Computed properties of MnFe2Pt2Pd7 (Pmm2)

MnFe2Pt2Pd7 was built from MnFe2Pt2Ni7 (Pmm2; itself made from Ni3Fe by substitution) by replacing Ni by Pd.

Method
We optimised the atoms and lattice with plane-wave PBE, keeping the symmetry. We then ran r2SCAN on the result. For comparison we relaxed it with the machine-learned potential PET-OMat-S.

Computing times, on virtual CPUs of a shared Intel Xeon (Granite Rapids) server
Method | k-points | One run
PBE | 8×8×3 | 85 s on 12 CPUs
r2SCAN | 8×8×3 | 2.8 min on 6 CPUs
PET-OMat-S | n/a | under 1 s on 1 CPU
One run is the wall time to compute the 12-atom cell from scratch, at fixed geometry with those k-points, plus any analysis of its bands, orbitals and charges, which differs between methods.

The density of states is a broadened average over interpolated bands, and can be 20% or more from the value at the Fermi level itself. The formation energy's elemental references include antiferromagnetic fcc Mn. Bulk MnFe2Pt2Pd7 was computed with parallel spins. At its relaxed geometry under PBE, the lower of two antiparallel starts ends within 15 meV per magnetic atom, so the true order is left open.

Structure
The crystal is orthorhombic (Pmm2). Its primitive cell in extended XYZ format, in Å:
12
Lattice="3.8968 0 0 0 3.9078 0 0 0 11.7018" pbc="T T T"
Mn 0 0 7.803
Fe 0 0 11.701
Fe 0 0 3.907
Pd 0 1.954 1.949
Pd 1.948 1.954 0.019
Pd 1.948 0 1.946
Pd 1.948 1.954 3.878
Pd 1.948 0 5.813
Pd 0 1.954 9.785
Pd 1.948 0 9.794
Pt 0 1.954 5.814
Pt 1.948 1.954 7.804

Properties
Property | Method and value
Formation energy (eV/atom) | PBE gives −0.173, PET-OMat-S gives −0.185
Spin moment per atom (μB) | PBE gives 1.10, r2SCAN gives 1.17
Volume per atom (Å³) | PBE gives 14.85, PET-OMat-S gives 14.84
Bulk modulus (GPa) | PET-OMat-S gives 157
Density of states within 0.4 eV of E_F (states/eV per atom) | PBE gives 0.90, r2SCAN gives 0.64

It has no band gap in PBE, and the states at the Fermi level are mainly Pd d and Fe d.

Stability
At 0 K, PET-OMat-S finds no imaginary vibration in a supercell of 48 atoms.